Crystal record: Eu2AuIn3 (Cmcm)

The starting structure is that of Na2AuSn3 (P63/mmc), with Na replaced by Eu, and Sn replaced by In.

Method
VASP relaxed the atoms and the lattice in PBE+U, with PBE PAW potentials (In_d, Eu, Au), a 520 eV cutoff, Gaussian smearing of 0.1 eV, U = 6 eV on Eu f and 3×3×4 k-points along the computed cell's own vectors. The spins are collinear and spin–orbit coupling is left out, so no moment has an orbital part. An atom's moment is the part within a sphere round it, so the atoms' moments needn't add up to the cell's. In a test, a search of spin orders like the one below ended with antiparallel spins for three in four known antiferromagnets, and with parallel ones for seven in eight ferromagnets.

Computing times, on virtual CPUs of a shared server
Method | k-points | Work | Runs | Total CPU time
PBE+U (VASP) | 3×3×4 | 1 cell of 24 atoms, relaxed | 7 | 65 h
A total includes any relaxation, mostly from another method's geometry, and further runs for band edges, spin states, other properties or references, whose cells and meshes can differ.

The relaxed crystal lies within 0.1 Å of the higher symmetry P63/mmc. In a test of crystals so near a higher symmetry, about one in twenty had stopped over 1 meV per atom short of its minimum. The PBE+U formation energy is against the pure elements, each relaxed by the same method, and has no fitted corrections. In a test on known compounds, such values lay typically 0.05 eV per atom from measured enthalpies, and over 0.18 in one case of ten. It doesn't show whether the crystal is stable against other compounds.

Structure
The crystal is orthorhombic (Cmcm). Its 24-atom cell in JSON:
{"lattice_angstrom": [[9.9301, -0.0055, 0.0], [-4.9698, 8.6079, 0.0], [0.0, 0.0, 7.9582]], "species": ["In", "In", "In", "In", "In", "In", "In", "In", "In", "In", "In", "In", "Eu", "Eu", "Eu", "Eu", "Eu", "Eu", "Eu", "Eu", "Au", "Au", "Au", "Au"], "fractional": [[0.8297, 0.6598, 0.5492], [0.6593, 0.8296, 0.049], [0.1703, 0.8301, 0.0492], [0.1703, 0.3402, 0.4508], [0.6593, 0.8296, 0.451], [0.1703, 0.3402, 0.0492], [0.1703, 0.8301, 0.4508], [0.8297, 0.1699, 0.5492], [0.8297, 0.1699, 0.9508], [0.3407, 0.1704, 0.951], [0.8297, 0.6598, 0.9508], [0.3407, 0.1704, 0.549], [0.0444, 0.5222, 0.75], [0.5227, 0.4775, 0.25], [0.5227, 0.0452, 0.25], [0.4773, 0.9548, 0.75], [0.9556, 0.4778, 0.25], [0.4773, 0.5225, 0.75], [0.9997, 0.9999, 0.25], [0.0003, 0.0001, 0.75], [0.6674, 0.3337, 0.9701], [0.3326, 0.6663, 0.0299], [0.3326, 0.6663, 0.4701], [0.6674, 0.3337, 0.5299]]}

Spin moments in μB, in the same order of atoms:
PBE+U: 0.00 −0.01 0.00 0.00 −0.01 0.00 0.00 0.00 0.00 0.01 0.00 0.01 6.74 6.75 6.75 −6.75 −6.74 −6.75 −6.75 6.75 0.00 0.00 0.00 0.00

Results
Net spin moment of the 24-atom cell: PBE+U gives 0.00 μB
Formation energy: PBE+U gives −0.563 eV/atom
Volume: PBE+U gives 28.33 Å³ per atom

In PBE+U the state given has antiparallel spins that cancel, and no gap or one of under 0.1 eV. Its spins started with sizes of 7 μB on Eu. The crystal was first relaxed from a start with parallel spins, and two other patterns of signs were then tried at that geometry. The lower lay 1 meV per atom of Eu below the first state, so it was relaxed in its turn and is the one given. The first had parallel spins, with a net moment of 56.99 μB for this cell. So small a difference leaves the true order open. The relaxation kept the symmetry of the atoms and their starting spins. Any distortions of under 0.02 Å were then averaged out. The crystal started in the space group P63/mmc and ended in Cmcm. That change may belong to this one state at 0 K, and need not be seen in a sample.